Relaxed structures: Ti4N3

In Ti4N3, one Ti atom in 16 (5-fold site) was replaced by Mo, Sn or W. All runs used one cell of 28 atoms, in which the atoms and the lattice relaxed.

Ti4N3 (Cmmm), relaxed in HSE06:
{"group": "Cmmm", "cell": {"a": 5.93, "b": 8.338, "c": 2.986}, "sites": [["N", "2c", 0, 0.5, 0.5], ["N", "4e", 0.25, 0.25, 0], ["Ti", "4g", 0.2378, 0.5, 0], ["Ti", "4j", 0, 0.2553, 0.5]]}

Ti4N3 (Cmmm), relaxed in HISS:
{"group": "Cmmm", "cell": {"a": 5.915, "b": 8.294, "c": 2.978}, "sites": [["N", "2c", 0, 0.5, 0.5], ["N", "4e", 0.25, 0.25, 0], ["Ti", "4g", 0.2375, 0.5, 0], ["Ti", "4j", 0, 0.2546, 0.5]]}

Mo substituting for Ti (5-fold site) in Ti4N3 (Cmmm), 1 in 16, relaxed in r2SCAN:
{"group": "Fmm2", "cell": {"a": 5.993, "b": 11.945, "c": 16.791}, "sites": [["Mo", "4a", 0, 0, 0.1292], ["N", "4a", 0, 0, 0.5007], ["N", "4a", 0, 0, 0.9986], ["N", "8c", 0, 0.2497, 0.2497], ["N", "16e", 0.2436, 0.1285, 0.624], ["N", "16e", 0.2497, 0.1255, 0.8754], ["Ti", "4a", 0, 0, 0.3781], ["Ti", "4a", 0, 0, 0.6224], ["Ti", "4a", 0, 0, 0.8758], ["Ti", "8c", 0, 0.2471, 0.1284], ["Ti", "8c", 0, 0.2499, 0.8718], ["Ti", "16e", 0.2479, 0.128, 0.2494], ["Ti", "16e", 0.2487, 0.1184, 0]]}

Mo substituting for Ti (5-fold site) in Ti4N3 (Cmmm), 1 in 16, relaxed in PBEsol:
{"group": "Fmm2", "cell": {"a": 5.954, "b": 11.849, "c": 16.711}, "sites": [["Mo", "4a", 0, 0, 0.1258], ["N", "4a", 0, 0, 0.5007], ["N", "4a", 0, 0, 0.9981], ["N", "8c", 0, 0.2499, 0.2497], ["N", "16e", 0.2448, 0.1278, 0.6245], ["N", "16e", 0.2498, 0.1253, 0.8753], ["Ti", "4a", 0, 0, 0.3787], ["Ti", "4a", 0, 0, 0.6221], ["Ti", "4a", 0, 0, 0.8768], ["Ti", "8c", 0, 0.248, 0.1286], ["Ti", "8c", 0, 0.2499, 0.8716], ["Ti", "16e", 0.2483, 0.1287, 0.2496], ["Ti", "16e", 0.2491, 0.1185, 0.0001]]}

Mo substituting for Ti (5-fold site) in Ti4N3 (Cmmm), 1 in 16, relaxed in HSE06:
{"group": "Fmm2", "cell": {"a": 5.975, "b": 11.883, "c": 16.652}, "sites": [["Mo", "4a", 0, 0, 0.1297], ["N", "4a", 0, 0, 0.5008], ["N", "4a", 0, 0, 0.9985], ["N", "8c", 0, 0.2491, 0.2495], ["N", "16e", 0.2419, 0.1291, 0.6239], ["N", "16e", 0.2493, 0.1256, 0.8756], ["Ti", "4a", 0, 0, 0.3784], ["Ti", "4a", 0, 0, 0.622], ["Ti", "4a", 0, 0, 0.8757], ["Ti", "8c", 0, 0.2452, 0.1284], ["Ti", "8c", 0, 0.25, 0.3715], ["Ti", "16e", 0.2484, 0.1284, 0.2493], ["Ti", "16e", 0.2489, 0.1171, 0.0002]]}

Mo substituting for Ti (5-fold site) in Ti4N3 (Cmmm), 1 in 16, relaxed in HISS:
{"group": "Fmm2", "cell": {"a": 5.961, "b": 11.867, "c": 16.551}, "sites": [["Mo", "4a", 0, 0, 0.3656], ["N", "4a", 0, 0, 0.5005], ["N", "4a", 0, 0, 0.9992], ["N", "8c", 0, 0.2488, 0.2507], ["N", "16e", 0.241, 0.1295, 0.8764], ["N", "16e", 0.2493, 0.1258, 0.6243], ["Ti", "4a", 0, 0, 0.1221], ["Ti", "4a", 0, 0, 0.6255], ["Ti", "4a", 0, 0, 0.878], ["Ti", "8c", 0, 0.2444, 0.3718], ["Ti", "8c", 0, 0.2498, 0.1287], ["Ti", "16e", 0.2483, 0.128, 0.2508], ["Ti", "16e", 0.2486, 0.1168, 0.5001]]}

Sn substituting for Ti (5-fold site) in Ti4N3 (Cmmm), 1 in 16, relaxed in r2SCAN:
{"group": "Fmm2", "cell": {"a": 6.051, "b": 12.088, "c": 16.783}, "sites": [["N", "4a", 0, 0, 0.0015], ["N", "4a", 0, 0, 0.4982], ["N", "8c", 0, 0.2482, 0.2501], ["N", "16e", 0.2454, 0.1288, 0.6204], ["N", "16e", 0.2499, 0.1254, 0.8748], ["Sn", "4a", 0, 0, 0.1509], ["Ti", "4a", 0, 0, 0.3764], ["Ti", "4a", 0, 0, 0.6207], ["Ti", "4a", 0, 0, 0.8752], ["Ti", "8c", 0, 0.2494, 0.6274], ["Ti", "8c", 0, 0.2497, 0.3726], ["Ti", "16e", 0.2443, 0.1331, 0.7507], ["Ti", "16e", 0.2497, 0.1173, 0.9983]]}

Sn substituting for Ti (5-fold site) in Ti4N3 (Cmmm), 1 in 16, relaxed in PBEsol:
{"group": "Fmm2", "cell": {"a": 6.017, "b": 12.002, "c": 16.688}, "sites": [["N", "4a", 0, 0, 0.0014], ["N", "4a", 0, 0, 0.4981], ["N", "8c", 0, 0.2479, 0.2502], ["N", "16e", 0.2449, 0.1287, 0.6207], ["N", "16e", 0.2497, 0.1253, 0.8746], ["Sn", "4a", 0, 0, 0.1515], ["Ti", "4a", 0, 0, 0.3767], ["Ti", "4a", 0, 0, 0.6198], ["Ti", "4a", 0, 0, 0.8759], ["Ti", "8c", 0, 0.2495, 0.6278], ["Ti", "8c", 0, 0.2497, 0.3721], ["Ti", "16e", 0.2439, 0.1339, 0.7505], ["Ti", "16e", 0.2497, 0.1172, 0.9983]]}

Sn substituting for Ti (5-fold site) in Ti4N3 (Cmmm), 1 in 16, relaxed in HSE06:
{"group": "Fmm2", "cell": {"a": 6.034, "b": 12.004, "c": 16.679}, "sites": [["N", "4a", 0, 0, 0.0019], ["N", "4a", 0, 0, 0.4986], ["N", "8c", 0, 0.248, 0.2499], ["N", "16e", 0.2449, 0.1291, 0.8797], ["N", "16e", 0.2498, 0.1255, 0.125], ["Sn", "4a", 0, 0, 0.3486], ["Ti", "4a", 0, 0, 0.1234], ["Ti", "4a", 0, 0, 0.6251], ["Ti", "4a", 0, 0, 0.8796], ["Ti", "8c", 0, 0.2497, 0.128], ["Ti", "8c", 0, 0.25, 0.8718], ["Ti", "16e", 0.2442, 0.1338, 0.7494], ["Ti", "16e", 0.2496, 0.1163, 0.5017]]}

Sn substituting for Ti (5-fold site) in Ti4N3 (Cmmm), 1 in 16, relaxed in HISS:
{"group": "Fmm2", "cell": {"a": 6.011, "b": 11.96, "c": 16.615}, "sites": [["N", "4a", 0, 0, 0.0018], ["N", "4a", 0, 0, 0.4986], ["N", "8c", 0, 0.2481, 0.2499], ["N", "16e", 0.2451, 0.129, 0.8797], ["N", "16e", 0.2497, 0.1256, 0.1248], ["Sn", "4a", 0, 0, 0.3494], ["Ti", "4a", 0, 0, 0.1235], ["Ti", "4a", 0, 0, 0.6257], ["Ti", "4a", 0, 0, 0.8788], ["Ti", "8c", 0, 0.2496, 0.3718], ["Ti", "8c", 0, 0.2497, 0.128], ["Ti", "16e", 0.2444, 0.1334, 0.7494], ["Ti", "16e", 0.2496, 0.1162, 0.5017]]}

W substituting for Ti (5-fold site) in Ti4N3 (Cmmm), 1 in 16, relaxed in r2SCAN:
{"group": "Fmm2", "cell": {"a": 5.978, "b": 11.937, "c": 16.83}, "sites": [["N", "4a", 0, 0, 0.5006], ["N", "4a", 0, 0, 0.9999], ["N", "8c", 0, 0.2497, 0.7497], ["N", "16e", 0.2481, 0.1275, 0.6238], ["N", "16e", 0.2499, 0.1254, 0.8752], ["Ti", "4a", 0, 0, 0.3784], ["Ti", "4a", 0, 0, 0.6224], ["Ti", "4a", 0, 0, 0.8762], ["Ti", "8c", 0, 0.2491, 0.6286], ["Ti", "8c", 0, 0.2497, 0.8716], ["Ti", "16e", 0.2467, 0.1275, 0.2495], ["Ti", "16e", 0.249, 0.1191, 0.9996], ["W", "4a", 0, 0, 0.1301]]}

W substituting for Ti (5-fold site) in Ti4N3 (Cmmm), 1 in 16, relaxed in PBEsol:
{"group": "Fmm2", "cell": {"a": 5.946, "b": 11.848, "c": 16.737}, "sites": [["N", "4a", 0, 0, 0.5005], ["N", "4a", 0, 0, 0.9991], ["N", "8c", 0, 0.2496, 0.7498], ["N", "16e", 0.2482, 0.1271, 0.6244], ["N", "16e", 0.2499, 0.1253, 0.8752], ["Ti", "4a", 0, 0, 0.3788], ["Ti", "4a", 0, 0, 0.6219], ["Ti", "4a", 0, 0, 0.8771], ["Ti", "8c", 0, 0.249, 0.6288], ["Ti", "8c", 0, 0.2497, 0.8714], ["Ti", "16e", 0.2475, 0.1285, 0.2498], ["Ti", "16e", 0.2494, 0.119, 0.9998], ["W", "4a", 0, 0, 0.1264]]}

W substituting for Ti (5-fold site) in Ti4N3 (Cmmm), 1 in 16, relaxed in HSE06:
{"group": "Fmm2", "cell": {"a": 5.957, "b": 11.882, "c": 16.696}, "sites": [["N", "4a", 0, 0, 0.5006], ["N", "4a", 0, 0, 0.9998], ["N", "8c", 0, 0.25, 0.2495], ["N", "16e", 0.247, 0.1282, 0.6237], ["N", "16e", 0.2497, 0.1256, 0.8755], ["Ti", "4a", 0, 0, 0.3786], ["Ti", "4a", 0, 0, 0.622], ["Ti", "4a", 0, 0, 0.8759], ["Ti", "8c", 0, 0.2496, 0.8711], ["Ti", "8c", 0, 0.2499, 0.1289], ["Ti", "16e", 0.2468, 0.1278, 0.2495], ["Ti", "16e", 0.2491, 0.1177, 0.9996], ["W", "4a", 0, 0, 0.1311]]}

W substituting for Ti (5-fold site) in Ti4N3 (Cmmm), 1 in 16, relaxed in HISS:
{"group": "Fmm2", "cell": {"a": 5.942, "b": 11.857, "c": 16.607}, "sites": [["N", "4a", 0, 0, 0.0008], ["N", "4a", 0, 0, 0.5006], ["N", "8c", 0, 0.2497, 0.2494], ["N", "16e", 0.2467, 0.1284, 0.6232], ["N", "16e", 0.2497, 0.1259, 0.8757], ["Ti", "4a", 0, 0, 0.3782], ["Ti", "4a", 0, 0, 0.622], ["Ti", "4a", 0, 0, 0.8748], ["Ti", "8c", 0, 0.2492, 0.1288], ["Ti", "8c", 0, 0.2497, 0.8708], ["Ti", "16e", 0.2465, 0.1271, 0.2493], ["Ti", "16e", 0.2489, 0.1173, 0.9993], ["W", "4a", 0, 0, 0.1358]]}
